Orthorhombic CoPtNi6 from first principles

CoPtNi6 was modelled from FePtNi6 (Pmm2; itself made from Ni3Fe by substitution) by replacing Fe by Co.

The DFT code relaxed the cell in PBEsol, with the DFT code's soft PAW datasets, plane waves to 420 eV, Gaussian smearing of 0.1 eV. That geometry also served for r2SCAN. A copy was also relaxed with the machine-learned potential PET-OMat-S.

Computing times, on virtual CPUs of a shared Intel Xeon (Granite Rapids) server
Method | k-points | One run
PBEsol | 9×7×8 | 93 s on 8 CPUs
r2SCAN | 9×7×8 | 3.5 min on 4 CPUs
PET-OMat-S | n/a | under 1 s on 1 CPU
One run is the wall time to compute the 8-atom cell from scratch, at fixed geometry with those k-points, plus any analysis of its bands, orbitals and charges, which differs between methods.

The density of states is a broadened average over interpolated bands, and can be 20% or more from the value at the Fermi level itself. Bulk CoPtNi6 was computed with parallel spins. At its relaxed geometry under PBEsol, one antiparallel start ends about 30 meV per magnetic atom higher, and no other order was tried.

The crystal is orthorhombic (Pmm2). Its primitive cell in extended XYZ format, in Å:
8
Lattice="4.074 0 0 0 5.027 0 0 0 4.3285" pbc="T T T"
Co 0 2.514 3.619
Ni 0 0 3.558
Ni 2.037 2.514 0.715
Ni 2.037 1.301 2.886
Ni 0 3.723 1.465
Ni 0 1.304 1.465
Ni 2.037 3.726 2.886
Pt 2.037 0 0.722

Property | PBEsol | PET-OMat-S | r2SCAN
Formation energy (eV/atom) | −0.005 | −0.011 | n/a
Spin moment per atom (μB) | 0.75 | n/a | 0.84
Volume per atom (Å³) | 11.08 | 11.50 | n/a
Bulk modulus (GPa) | n/a | 203 | n/a
Density of states at E_F (states/eV per atom) | 1.48 | n/a | 1.28

It has no band gap in PBEsol, and the states at the Fermi level are mainly Ni d.

At 0 K, PET-OMat-S finds no imaginary vibration in a supercell of 64 atoms.